Relaxed structures from a DFT study of interstitial W in In2O3 (Ia-3)

They can include metastable forms and reference structures, such as a clean host or a free molecule. Learned potentials proposed many of the starting structures, and made any amorphous part.

A periodic cell (In64O96W, charge +4), relaxed in r2SCAN:
161
Lattice="-10.1568 -10.1568 0 -10.1568 0 -10.1568 0 -10.1568 -10.1568" pbc="T T T"
W -19.297 -19.294 -19.295
O -11.673 -11.6 -19.275
O -16.567 -16.226 -18.871
O -14.285 -13.835 -18.95
In -13.047 -15.256 -17.748
In -12.39 -10.178 -17.733
In -15.236 -12.692 -17.427
In -10.276 -7.443 -17.239
O -8.923 -9.207 -17.069
O -16.545 -14.274 -16.654
O -16.228 -18.872 -16.565
O -11.122 -11.568 -16.602
O -13.904 -11.133 -16.649
O -14.276 -16.656 -16.547
O -18.87 -16.566 -16.228
O -13.798 -13.888 -16.206
O -11.608 -8.794 -16.215
In -17.747 -13.046 -15.254
In -10.169 -10.166 -15.265
In -12.692 -17.429 -15.239
In -15.204 -15.206 -15.205
In -12.709 -12.357 -15.212
In -5.049 -10.156 -15.202
In -7.585 -7.912 -15.221
O -13.835 -18.95 -14.285
O -16.654 -16.547 -14.275
O -11.577 -13.889 -14.271
O -8.735 -11.481 -14.315
O -13.812 -8.829 -14.26
O -9.175 -8.719 -14.02
O -11.132 -16.651 -13.906
O -16.205 -13.8 -13.886
O -14.272 -11.578 -13.888
O -11.117 -6.513 -13.911
O -13.886 -16.207 -13.799
O -18.949 -14.285 -13.834
O -8.829 -14.262 -13.812
O -11.498 -11.115 -13.829
O -6.427 -9.177 -13.829
In -15.254 -17.748 -13.046
In -10.165 -12.691 -13.046
In -2.977 -10.149 -12.768
In -17.427 -15.238 -12.691
In -12.356 -15.214 -12.709
In -13.046 -10.166 -12.689
In -7.953 -10.175 -12.722
In -12.359 -5.086 -12.696
In -10.177 -17.735 -12.391
In -15.212 -12.71 -12.356
In -5.085 -12.697 -12.36
In -10.161 -7.626 -12.379
O -11.598 -19.275 -11.674
O -8.793 -16.219 -11.607
O -13.888 -14.273 -11.577
O -19.276 -11.674 -11.599
O -16.603 -11.125 -11.568
O -6.406 -11.144 -11.598
O -11.512 -9.18 -11.592
O -8.826 -6.047 -11.595
O -11.114 -13.831 -11.498
O -9.178 -11.592 -11.512
O -14.316 -8.737 -11.48
O -4.17 -8.748 -11.518
O -6.058 -6.504 -11.5
O -11.122 -3.592 -11.484
O -8.745 -8.825 -11.178
O -11.566 -16.604 -11.123
O -16.65 -13.907 -11.131
O -6.512 -13.911 -11.118
O -13.83 -11.499 -11.113
O -3.59 -11.485 -11.123
O -11.598 -6.408 -11.143
In -7.44 -17.243 -10.276
In -10.164 -15.266 -10.17
In -12.69 -13.047 -10.165
In -17.734 -12.391 -10.178
In -7.625 -12.38 -10.162
In -15.266 -10.169 -10.165
In -10.17 -10.171 -10.171
In -5.081 -10.182 -10.157
In -12.722 -7.955 -10.174
In -2.638 -7.919 -10.244
In -7.622 -7.293 -10.17
In -10.158 -5.083 -10.181
In -5.085 -5.086 -10.162
In -15.202 -5.049 -10.155
In -12.767 -2.978 -10.149
O -8.718 -14.022 -9.175
O -11.591 -11.514 -9.179
O -17.056 -8.921 -9.208
O -6.487 -8.831 -9.19
O -13.831 -6.429 -9.178
O -3.663 -6.42 -9.19
O -8.775 -3.639 -9.168
O -9.207 -17.076 -8.924
O -14.261 -13.813 -8.828
O -16.217 -11.61 -8.794
O -6.045 -11.597 -8.827
O -3.639 -9.17 -8.774
O -0.808 -8.774 -8.764
O -11.176 -8.747 -8.825
O -9.191 -6.488 -8.83
O -8.765 -0.804 -8.775
O -11.48 -14.317 -8.736
O -8.824 -11.179 -8.745
O -14.017 -9.176 -8.719
O -6.428 -6.05 -8.744
O -11.519 -4.172 -8.747
In -10.174 -12.723 -7.954
In -5.093 -7.621 -7.96
In -15.223 -7.588 -7.913
In -10.246 -2.641 -7.917
In -7.909 -15.221 -7.584
In -12.379 -10.163 -7.626
In -7.292 -10.171 -7.622
In -7.96 -5.094 -7.62
In -2.913 -5.065 -7.629
In -17.24 -10.275 -7.445
In -10.17 -7.624 -7.293
In -5.046 -2.588 -7.262
O -13.911 -11.119 -6.513
O -8.829 -9.192 -6.487
O -11.5 -6.061 -6.504
O -6.432 -4.113 -6.509
O -9.176 -13.83 -6.427
O -11.143 -11.6 -6.407
O -6.049 -8.745 -6.428
O -4.112 -6.509 -6.431
O -1.395 -5.948 -6.43
O -9.19 -3.665 -6.419
O -6.502 -11.501 -6.059
O -8.744 -6.43 -6.05
O -11.595 -8.828 -6.047
O -3.654 -3.746 -6.041
O -6.432 -1.395 -5.949
In -12.697 -12.36 -5.086
In -10.182 -10.159 -5.082
In -5.084 -10.163 -5.085
In -7.62 -7.961 -5.093
In -10.162 -5.087 -5.085
In -5.089 -5.089 -5.089
In -7.629 -2.914 -5.064
In -10.154 -15.202 -5.048
In -2.587 -7.262 -5.045
O -8.747 -11.519 -4.171
O -6.508 -6.432 -4.113
O -1.447 -3.751 -4.109
O -4.109 -1.447 -3.751
O -6.42 -9.191 -3.664
O -3.746 -6.041 -3.654
O -6.041 -3.655 -3.746
O -11.485 -11.123 -3.592
O -9.169 -8.775 -3.639
In -10.149 -12.768 -2.977
In -5.064 -7.63 -2.914
In -7.918 -10.246 -2.639
In -7.262 -5.046 -2.588
O -5.947 -6.431 -1.395
O -3.75 -4.109 -1.447
O -8.771 -8.77 -0.805
In -0.531 -0.531 -0.531

A periodic cell (In64O96W, charge +2, atomic moments summing to 1.9 μB), relaxed in r2SCAN:
161
Lattice="-10.1568 -10.1568 0 -10.1568 0 -10.1568 0 -10.1568 -10.1568" pbc="T T T"
O -11.651 -11.565 -19.296
W -19.215 -19.16 -19.157
O -14.276 -13.826 -18.958
O -16.574 -16.235 -18.894
In -13.034 -15.248 -17.76
In -12.385 -10.169 -17.755
In -15.239 -12.695 -17.435
In -10.327 -7.39 -17.258
O -8.858 -9.154 -17.106
O -16.553 -14.274 -16.662
O -13.9 -11.133 -16.661
O -16.231 -18.914 -16.565
O -14.279 -16.658 -16.554
O -11.113 -11.545 -16.601
O -18.895 -16.564 -16.22
O -13.8 -13.893 -16.215
O -11.59 -8.774 -16.239
In -17.753 -13.033 -15.254
In -12.696 -17.431 -15.243
In -20.307 -15.188 -15.19
In -15.211 -15.209 -15.216
In -12.708 -12.36 -15.228
In -10.183 -10.166 -15.248
In -5.041 -10.158 -15.193
In -7.578 -7.912 -15.234
O -13.821 -18.956 -14.273
O -16.655 -16.546 -14.276
O -11.583 -13.893 -14.278
O -8.732 -11.485 -14.313
O -13.806 -8.835 -14.271
O -9.177 -8.72 -14.047
O -11.136 -16.652 -13.907
O -16.208 -13.795 -13.898
O -14.273 -11.58 -13.901
O -11.118 -6.515 -13.91
O -13.895 -16.21 -13.803
O -18.951 -14.266 -13.822
O -8.835 -14.271 -13.808
O -11.502 -11.124 -13.827
O -6.421 -9.176 -13.817
In -15.249 -17.752 -13.039
In -10.167 -12.698 -13.048
In -17.427 -15.231 -12.693
In -12.364 -15.219 -12.713
In -13.045 -10.168 -12.695
In -7.947 -10.184 -12.726
In -2.959 -10.16 -12.748
In -12.358 -5.085 -12.691
In -10.175 -17.741 -12.385
In -15.223 -12.702 -12.363
In -5.083 -12.704 -12.356
In -10.154 -7.625 -12.387
O -11.582 -19.293 -11.656
O -8.791 -16.217 -11.607
O -13.898 -14.271 -11.586
O -19.279 -11.665 -11.587
O -6.411 -11.155 -11.602
O -16.594 -11.105 -11.558
O -11.503 -9.179 -11.606
O -8.826 -6.047 -11.602
O -11.124 -13.827 -11.504
O -9.184 -11.598 -11.512
O -14.301 -8.731 -11.486
O -4.162 -8.745 -11.51
O -6.063 -6.503 -11.502
O -11.117 -3.603 -11.483
O -8.739 -8.83 -11.197
O -11.567 -16.595 -11.125
O -16.654 -13.892 -11.138
O -6.515 -13.919 -11.118
O -13.821 -11.501 -11.128
O -3.611 -11.49 -11.118
O -11.593 -6.406 -11.144
In -7.458 -17.264 -10.304
In -10.167 -15.251 -10.174
In -12.694 -13.047 -10.17
In -17.74 -12.374 -10.162
In -7.63 -12.384 -10.162
In -15.246 -10.173 -10.163
In -10.173 -10.172 -10.179
In -5.089 -10.181 -10.161
In -12.717 -7.946 -10.18
In -2.622 -7.923 -10.223
In -7.627 -7.293 -10.179
In -15.2 -5.053 -10.154
In -10.156 -5.08 -10.173
In -5.093 -5.081 -10.168
In -12.746 -2.958 -10.152
O -8.723 -14.008 -9.181
O -11.597 -11.508 -9.186
O -17.034 -8.902 -9.156
O -6.502 -8.832 -9.2
O -13.822 -6.425 -9.177
O -3.672 -6.412 -9.191
O -8.748 -3.682 -9.171
O -9.212 -16.962 -8.882
O -14.261 -13.815 -8.835
O -16.175 -11.627 -8.795
O -6.053 -11.599 -8.831
O -3.666 -9.163 -8.766
O -0.831 -8.775 -8.848
O -11.183 -8.744 -8.835
O -9.194 -6.508 -8.837
O -6.432 -6.054 -8.751
O -8.784 -0.867 -8.792
O -11.485 -14.307 -8.73
O -8.831 -11.173 -8.747
O -14.02 -9.175 -8.72
O -11.498 -4.137 -8.733
In -10.177 -12.717 -7.952
In -5.104 -7.619 -7.967
In -15.24 -7.596 -7.915
In -10.179 -2.582 -7.938
In -7.922 -15.227 -7.597
In -12.383 -10.16 -7.63
In -7.295 -10.171 -7.63
In -7.964 -5.102 -7.624
In -2.927 -5.063 -7.634
In -17.235 -10.355 -7.453
In -10.173 -7.628 -7.298
In -5.031 -2.603 -7.253
O -13.907 -11.123 -6.512
O -8.831 -9.193 -6.501
O -11.502 -6.067 -6.512
O -6.425 -4.129 -6.515
O -9.179 -13.82 -6.424
O -11.145 -11.599 -6.41
O -6.054 -8.746 -6.434
O -4.122 -6.518 -6.428
O -1.422 -5.91 -6.404
O -9.187 -3.662 -6.414
O -6.505 -11.498 -6.071
O -11.597 -8.828 -6.054
O -8.748 -6.431 -6.057
O -3.651 -3.754 -6.029
O -6.416 -1.422 -5.927
In -12.693 -12.359 -5.083
In -10.175 -10.156 -5.087
In -5.087 -10.166 -5.094
In -7.621 -7.962 -5.102
In -10.169 -5.088 -5.093
In -5.091 -5.095 -5.087
In -7.631 -2.932 -5.061
In -2.592 -7.257 -5.039
O -8.738 -11.501 -4.156
O -6.515 -6.43 -4.119
O -1.45 -3.745 -4.096
O -6.414 -9.188 -3.669
O -9.168 -8.754 -3.666
O -6.038 -3.662 -3.743
O -4.103 -1.455 -3.743
O -11.483 -11.116 -3.61
O -3.749 -6.04 -3.647
In -10.155 -12.747 -2.961
In -5.065 -7.634 -2.921
In -7.932 -10.201 -2.605
In -7.261 -5.049 -2.586
O -5.947 -6.445 -1.399
O -3.746 -4.111 -1.444
O -8.84 -8.824 -0.819
In -0.448 -0.472 -0.478

A periodic cell (In64O96W, charge +6), relaxed in r2SCAN:
161
Lattice="-10.1568 -10.1568 0 -10.1568 0 -10.1568 0 -10.1568 -10.1568" pbc="T T T"
O -11.655 -11.614 -19.297
W -19.209 -19.208 -19.209
O -16.565 -16.224 -18.858
O -14.284 -13.839 -18.947
In -12.399 -10.206 -17.764
In -13.037 -15.253 -17.741
In -15.236 -12.688 -17.433
O -8.84 -9.162 -17.192
In -10.275 -7.419 -17.173
O -13.894 -11.139 -16.655
O -16.225 -18.858 -16.563
O -16.529 -14.264 -16.64
O -11.102 -11.548 -16.614
O -14.267 -16.639 -16.53
O -11.57 -8.796 -16.28
O -18.856 -16.561 -16.224
O -13.793 -13.885 -16.212
In -17.741 -13.035 -15.253
In -12.689 -17.432 -15.236
In -15.191 -15.19 -15.191
In -12.72 -12.366 -15.211
In -10.213 -10.189 -15.216
In -5.047 -10.157 -15.189
In -7.557 -7.886 -15.189
O -13.841 -18.945 -14.285
O -16.641 -16.528 -14.266
O -11.575 -13.894 -14.281
O -8.743 -11.489 -14.318
O -13.792 -8.837 -14.287
O -9.185 -8.722 -14.076
O -11.14 -16.654 -13.894
O -16.212 -13.792 -13.886
O -14.282 -11.573 -13.895
O -11.115 -6.525 -13.939
O -13.886 -16.211 -13.793
O -18.947 -14.282 -13.84
O -8.839 -14.286 -13.791
O -11.516 -11.135 -13.823
O -6.429 -9.177 -13.822
In -15.254 -17.739 -13.037
In -10.165 -12.702 -13.05
In -2.997 -10.151 -12.779
In -17.433 -15.235 -12.689
In -12.368 -15.21 -12.72
In -13.052 -10.164 -12.702
In -7.949 -10.19 -12.722
In -12.366 -5.09 -12.709
In -10.206 -17.762 -12.399
In -15.213 -12.718 -12.367
In -5.09 -12.708 -12.366
In -10.166 -7.629 -12.395
O -11.613 -19.295 -11.655
O -8.796 -16.277 -11.57
O -13.896 -14.28 -11.575
O -19.302 -11.651 -11.611
O -6.402 -11.164 -11.607
O -11.516 -9.181 -11.606
O -8.836 -6.051 -11.608
O -11.137 -13.822 -11.515
O -9.181 -11.605 -11.515
O -16.616 -11.102 -11.549
O -4.183 -8.754 -11.524
O -14.319 -8.741 -11.49
O -6.07 -6.502 -11.498
O -11.122 -3.577 -11.485
O -8.752 -8.833 -11.205
O -11.607 -6.403 -11.166
O -11.549 -16.613 -11.102
O -16.656 -13.893 -11.14
O -6.526 -13.938 -11.116
O -13.825 -11.513 -11.135
O -3.574 -11.483 -11.122
In -7.42 -17.178 -10.279
In -2.672 -7.911 -10.258
In -10.189 -15.215 -10.212
In -12.704 -13.049 -10.165
In -17.765 -12.397 -10.206
In -7.629 -12.393 -10.166
In -15.219 -10.209 -10.189
In -10.181 -10.18 -10.181
In -5.089 -10.191 -10.162
In -12.723 -7.948 -10.191
In -7.632 -7.301 -10.179
In -10.162 -5.09 -10.192
In -5.105 -5.082 -10.164
In -15.189 -5.046 -10.158
In -12.778 -2.997 -10.153
O -8.723 -14.073 -9.184
O -11.606 -11.514 -9.182
O -17.186 -8.841 -9.166
O -6.495 -8.838 -9.201
O -13.823 -6.428 -9.178
O -3.678 -6.41 -9.195
O -8.782 -3.629 -9.164
O -8.916 -0.744 -8.953
O -0.744 -8.962 -8.926
O -9.166 -17.192 -8.84
O -14.287 -13.791 -8.839
O -16.277 -11.571 -8.797
O -6.051 -11.606 -8.837
O -8.834 -11.202 -8.753
O -3.628 -9.163 -8.782
O -11.204 -8.752 -8.835
O -9.201 -6.494 -8.839
O -11.524 -4.182 -8.755
O -11.49 -14.317 -8.742
O -14.074 -9.183 -8.723
O -6.441 -6.054 -8.749
In -5.109 -7.62 -7.968
In -10.191 -12.721 -7.949
In -15.19 -7.558 -7.887
In -10.256 -2.67 -7.913
In -7.886 -15.187 -7.558
In -12.395 -10.165 -7.63
In -7.301 -10.178 -7.632
In -7.968 -5.109 -7.621
In -2.937 -5.058 -7.641
In -17.176 -10.278 -7.422
In -10.179 -7.631 -7.302
In -5.058 -2.597 -7.259
O -13.939 -11.115 -6.526
O -8.839 -9.2 -6.495
O -11.498 -6.07 -6.504
O -6.44 -4.116 -6.515
O -9.178 -13.821 -6.429
O -11.165 -11.606 -6.404
O -6.055 -8.748 -6.441
O -4.116 -6.514 -6.44
O -1.403 -5.933 -6.445
O -9.195 -3.677 -6.411
O -6.504 -11.497 -6.071
O -11.608 -8.835 -6.053
O -8.749 -6.44 -6.055
O -3.662 -3.75 -6.045
O -6.445 -1.403 -5.934
In -12.709 -12.365 -5.091
In -10.192 -10.161 -5.09
In -5.084 -10.163 -5.104
In -7.621 -7.967 -5.109
In -2.597 -7.258 -5.059
In -10.164 -5.103 -5.083
In -5.095 -5.094 -5.095
In -7.641 -2.937 -5.059
In -10.158 -15.186 -5.046
O -8.756 -11.522 -4.182
O -6.515 -6.438 -4.117
O -1.46 -3.754 -4.112
O -6.045 -3.661 -3.751
O -4.113 -1.458 -3.756
O -6.412 -9.194 -3.677
O -3.751 -6.045 -3.662
O -11.485 -11.121 -3.578
O -9.165 -8.78 -3.63
In -10.153 -12.776 -2.996
In -5.059 -7.64 -2.938
In -7.915 -10.254 -2.669
In -7.259 -5.057 -2.597
O -3.756 -4.112 -1.46
O -5.933 -6.443 -1.404
O -8.951 -8.919 -0.746
In -0.623 -0.616 -0.617

A periodic cell (In64O96W, charge +3, atomic moments summing to 0.7 μB), relaxed in r2SCAN:
161
Lattice="-10.1568 -10.1568 0 -10.1568 0 -10.1568 0 -10.1568 -10.1568" pbc="T T T"
W -19.3 -19.297 -19.304
O -11.68 -11.599 -19.271
O -16.567 -16.229 -18.87
O -14.286 -13.834 -18.949
In -13.044 -15.253 -17.749
In -12.392 -10.176 -17.735
In -15.236 -12.69 -17.426
In -10.278 -7.445 -17.247
O -8.927 -9.207 -17.074
O -16.543 -14.273 -16.652
O -16.23 -18.873 -16.567
O -11.123 -11.567 -16.599
O -13.906 -11.13 -16.649
O -14.274 -16.654 -16.546
O -18.871 -16.567 -16.232
O -13.796 -13.886 -16.206
O -11.608 -8.792 -16.216
In -17.747 -13.045 -15.252
In -10.169 -10.164 -15.266
In -12.69 -17.427 -15.239
In -20.309 -15.204 -15.206
In -15.202 -15.204 -15.203
In -12.707 -12.355 -15.214
In -5.049 -10.154 -15.204
In -7.584 -7.909 -15.222
O -13.833 -18.949 -14.287
O -16.652 -16.546 -14.275
O -11.577 -13.888 -14.272
O -8.734 -11.479 -14.316
O -13.81 -8.829 -14.26
O -9.174 -8.718 -14.02
O -11.129 -16.649 -13.909
O -16.205 -13.799 -13.886
O -14.271 -11.578 -13.888
O -11.116 -6.513 -13.911
O -13.885 -16.207 -13.798
O -18.948 -14.286 -13.833
O -8.829 -14.261 -13.811
O -11.497 -11.113 -13.828
O -6.425 -9.176 -13.829
In -15.251 -17.749 -13.044
In -10.165 -12.689 -13.046
In -2.974 -10.15 -12.768
In -17.426 -15.238 -12.69
In -12.354 -15.214 -12.709
In -13.046 -10.166 -12.688
In -7.952 -10.173 -12.722
In -12.358 -5.086 -12.696
In -10.177 -17.734 -12.395
In -15.212 -12.71 -12.354
In -5.085 -12.697 -12.36
In -10.161 -7.628 -12.38
O -11.594 -19.272 -11.68
O -8.79 -16.222 -11.608
O -13.887 -14.273 -11.578
O -19.273 -11.676 -11.597
O -16.599 -11.127 -11.568
O -6.408 -11.144 -11.598
O -11.512 -9.181 -11.592
O -8.825 -6.049 -11.597
O -11.111 -13.829 -11.498
O -9.178 -11.592 -11.513
O -14.315 -8.736 -11.479
O -4.167 -8.749 -11.518
O -6.057 -6.506 -11.498
O -11.122 -3.596 -11.485
O -8.744 -8.826 -11.177
O -11.567 -16.601 -11.126
O -16.648 -13.908 -11.13
O -6.513 -13.912 -11.118
O -13.828 -11.499 -11.112
O -3.593 -11.485 -11.124
O -11.598 -6.41 -11.144
In -7.44 -17.246 -10.273
In -10.163 -15.268 -10.171
In -12.688 -13.048 -10.165
In -17.735 -12.393 -10.177
In -7.626 -12.38 -10.162
In -15.267 -10.17 -10.163
In -10.168 -10.171 -10.17
In -5.083 -10.181 -10.158
In -12.721 -7.955 -10.173
In -2.633 -7.921 -10.242
In -7.622 -7.295 -10.169
In -10.157 -5.085 -10.181
In -5.082 -5.087 -10.162
In -15.202 -5.049 -10.153
In -12.767 -2.977 -10.149
O -8.717 -14.021 -9.176
O -11.589 -11.514 -9.181
O -17.056 -8.932 -9.213
O -6.491 -8.832 -9.19
O -13.829 -6.427 -9.176
O -3.659 -6.42 -9.188
O -8.771 -3.649 -9.169
O -9.216 -17.074 -8.933
O -14.259 -13.812 -8.829
O -16.218 -11.612 -8.793
O -6.047 -11.598 -8.826
O -3.648 -9.168 -8.772
O -0.818 -8.774 -8.769
O -11.175 -8.746 -8.826
O -9.189 -6.491 -8.831
O -8.774 -0.815 -8.769
O -11.478 -14.317 -8.735
O -8.824 -11.178 -8.744
O -14.016 -9.177 -8.718
O -6.425 -6.051 -8.743
O -11.517 -4.169 -8.748
In -10.172 -12.723 -7.954
In -5.092 -7.621 -7.96
In -15.22 -7.588 -7.91
In -10.24 -2.634 -7.921
In -7.907 -15.219 -7.583
In -12.378 -10.163 -7.628
In -7.293 -10.17 -7.622
In -7.959 -5.093 -7.621
In -2.912 -5.065 -7.629
In -17.247 -10.277 -7.446
In -10.168 -7.624 -7.294
In -5.045 -2.587 -7.263
O -13.911 -11.119 -6.514
O -8.83 -9.191 -6.489
O -11.498 -6.059 -6.505
O -6.43 -4.113 -6.509
O -9.175 -13.828 -6.425
O -11.143 -11.6 -6.409
O -6.05 -8.743 -6.426
O -4.112 -6.509 -6.43
O -1.393 -5.949 -6.432
O -9.188 -3.661 -6.42
O -6.504 -11.499 -6.058
O -8.742 -6.428 -6.051
O -11.596 -8.826 -6.049
O -3.653 -3.747 -6.04
O -6.433 -1.394 -5.95
In -12.696 -12.36 -5.086
In -10.181 -10.158 -5.084
In -5.085 -10.162 -5.083
In -7.62 -7.96 -5.093
In -10.161 -5.083 -5.087
In -5.087 -5.089 -5.088
In -7.628 -2.913 -5.064
In -2.586 -7.262 -5.045
O -8.748 -11.519 -4.17
O -6.508 -6.431 -4.112
O -1.446 -3.752 -4.109
O -4.109 -1.447 -3.752
O -6.418 -9.189 -3.661
O -3.746 -6.041 -3.652
O -6.04 -3.654 -3.747
O -11.485 -11.124 -3.596
O -9.167 -8.774 -3.646
In -10.149 -12.768 -2.975
In -5.063 -7.629 -2.912
In -7.917 -10.246 -2.638
In -7.261 -5.046 -2.586
O -5.947 -6.433 -1.393
O -3.75 -4.11 -1.447
O -8.769 -8.774 -0.809
In -0.538 -0.537 -0.533

A periodic cell (In64O96W, charge +5, atomic moments summing to 0.9 μB), relaxed in r2SCAN:
161
Lattice="-10.1568 -10.1568 0 -10.1568 0 -10.1568 0 -10.1568 -10.1568" pbc="T T T"
O -11.648 -11.591 -19.29
W -19.238 -19.24 -19.24
O -16.563 -16.232 -18.873
O -14.28 -13.833 -18.948
In -13.038 -15.252 -17.745
In -12.392 -10.183 -17.743
In -15.235 -12.69 -17.429
In -10.289 -7.432 -17.222
O -8.889 -9.182 -17.128
O -13.896 -11.136 -16.652
O -16.23 -18.872 -16.564
O -16.536 -14.27 -16.647
O -11.108 -11.554 -16.608
O -14.27 -16.647 -16.537
O -18.87 -16.565 -16.233
O -13.792 -13.886 -16.209
O -11.59 -8.79 -16.238
In -17.744 -13.039 -15.253
In -12.689 -17.429 -15.237
In -15.196 -15.197 -15.198
In -12.71 -12.36 -15.212
In -10.184 -10.172 -15.243
In -5.045 -10.154 -15.195
In -7.57 -7.896 -15.209
O -13.833 -18.948 -14.281
O -16.646 -16.537 -14.271
O -11.573 -13.89 -14.275
O -8.732 -11.482 -14.315
O -13.8 -8.831 -14.272
O -9.177 -8.715 -14.052
O -11.135 -16.652 -13.899
O -16.208 -13.795 -13.887
O -14.274 -11.574 -13.891
O -11.112 -6.516 -13.923
O -13.885 -16.209 -13.794
O -18.947 -14.282 -13.835
O -8.83 -14.27 -13.803
O -11.502 -11.122 -13.828
O -6.424 -9.175 -13.823
In -15.251 -17.745 -13.04
In -10.162 -12.694 -13.047
In -2.98 -10.15 -12.769
In -17.428 -15.237 -12.691
In -12.359 -15.211 -12.713
In -13.045 -10.163 -12.695
In -7.946 -10.181 -12.722
In -12.358 -5.086 -12.703
In -10.182 -17.743 -12.394
In -15.21 -12.712 -12.361
In -5.083 -12.701 -12.361
In -10.16 -7.627 -12.388
O -11.591 -19.289 -11.65
O -8.787 -16.237 -11.592
O -13.889 -14.276 -11.575
O -19.29 -11.65 -11.593
O -6.4 -11.153 -11.603
O -16.607 -11.112 -11.555
O -11.51 -9.178 -11.599
O -8.829 -6.049 -11.602
O -11.121 -13.827 -11.504
O -9.176 -11.597 -11.511
O -14.314 -8.734 -11.483
O -4.167 -8.748 -11.519
O -6.062 -6.504 -11.499
O -11.117 -3.583 -11.483
O -8.745 -8.829 -11.194
O -11.601 -6.403 -11.156
O -11.553 -16.608 -11.111
O -16.651 -13.899 -11.137
O -6.513 -13.921 -11.116
O -13.826 -11.503 -11.123
O -3.58 -11.481 -11.119
In -7.429 -17.224 -10.291
In -10.171 -15.242 -10.186
In -12.693 -13.047 -10.164
In -17.742 -12.394 -10.184
In -7.624 -12.387 -10.162
In -15.242 -10.185 -10.173
In -10.174 -10.175 -10.176
In -5.085 -10.183 -10.16
In -12.72 -7.948 -10.182
In -2.647 -7.915 -10.238
In -7.625 -7.295 -10.176
In -10.158 -5.086 -10.185
In -5.092 -5.083 -10.162
In -15.192 -5.047 -10.155
In -12.767 -2.981 -10.151
O -8.715 -14.051 -9.178
O -11.596 -11.512 -9.179
O -17.126 -8.891 -9.182
O -6.493 -8.834 -9.197
O -13.821 -6.425 -9.176
O -3.67 -6.413 -9.188
O -8.773 -3.64 -9.166
O -9.179 -17.131 -8.891
O -14.269 -13.803 -8.832
O -16.236 -11.592 -8.789
O -6.046 -11.601 -8.832
O -3.639 -9.166 -8.774
O -0.787 -8.842 -8.829
O -11.191 -8.748 -8.83
O -9.195 -6.494 -8.835
O -8.828 -0.788 -8.841
O -11.481 -14.314 -8.734
O -8.827 -11.193 -8.747
O -14.049 -9.178 -8.717
O -6.434 -6.053 -8.747
O -11.517 -4.168 -8.749
In -5.102 -7.619 -7.963
In -10.18 -12.722 -7.949
In -15.206 -7.571 -7.896
In -10.237 -2.649 -7.916
In -7.894 -15.209 -7.572
In -12.386 -10.162 -7.627
In -7.293 -10.175 -7.628
In -7.961 -5.103 -7.619
In -2.925 -5.06 -7.632
In -17.221 -10.29 -7.432
In -10.174 -7.627 -7.296
In -5.045 -2.591 -7.258
O -13.919 -11.115 -6.516
O -8.832 -9.198 -6.495
O -11.497 -6.065 -6.504
O -6.429 -4.116 -6.513
O -9.175 -13.824 -6.426
O -11.151 -11.604 -6.403
O -6.05 -8.747 -6.436
O -4.113 -6.513 -6.432
O -1.399 -5.938 -6.437
O -9.187 -3.672 -6.413
O -6.502 -11.499 -6.065
O -8.745 -6.436 -6.054
O -11.6 -8.831 -6.049
O -3.653 -3.748 -6.039
O -6.433 -1.401 -5.938
In -12.7 -12.361 -5.086
In -10.182 -10.159 -5.087
In -5.081 -10.162 -5.095
In -7.617 -7.963 -5.104
In -10.16 -5.094 -5.084
In -5.089 -5.091 -5.092
In -7.63 -2.926 -5.06
In -10.152 -15.195 -5.049
In -2.588 -7.257 -5.048
O -8.747 -11.519 -4.168
O -6.51 -6.431 -4.116
O -1.45 -3.752 -4.111
O -4.106 -1.452 -3.751
O -6.411 -9.188 -3.672
O -3.743 -6.039 -3.658
O -6.036 -3.657 -3.748
O -11.48 -11.119 -3.583
O -9.165 -8.774 -3.641
In -10.149 -12.769 -2.983
In -5.058 -7.631 -2.928
In -7.914 -10.238 -2.649
In -7.256 -5.047 -2.592
O -3.748 -4.108 -1.453
O -5.935 -6.435 -1.401
O -8.84 -8.83 -0.79
In -0.561 -0.561 -0.562
